Relaxed structures: La2NiO4

In La2NiO4, every Ni atom was replaced by Co, Cu or Pt. Each began in the structure of La2NiO4, and the atoms and the lattice relaxed within its symmetry.

La2CuO4 (I4/mmm), unstable to distortion according to a learned potential, relaxed in PBEsol (VASP):
{"group": "I4/mmm", "cell": {"a": 3.757, "c": 13.065}, "sites": [["Cu", "2a", 0, 0, 0], ["La", "4e", 0, 0, 0.3615], ["O", "4c", 0, 0.5, 0], ["O", "4e", 0, 0, 0.1849]]}

La2PtO4 (Fmmm), held on the lattice of La2NiO4, relaxed in PBEsol (VASP):
{"group": "Fmmm", "cell": {"a": 5.408, "b": 5.412, "c": 12.415}, "sites": [["La", "8i", 0, 0, 0.3624], ["O", "8e", 0.25, 0.25, 0], ["O", "8i", 0, 0, 0.1931], ["Pt", "4a", 0, 0, 0]]}
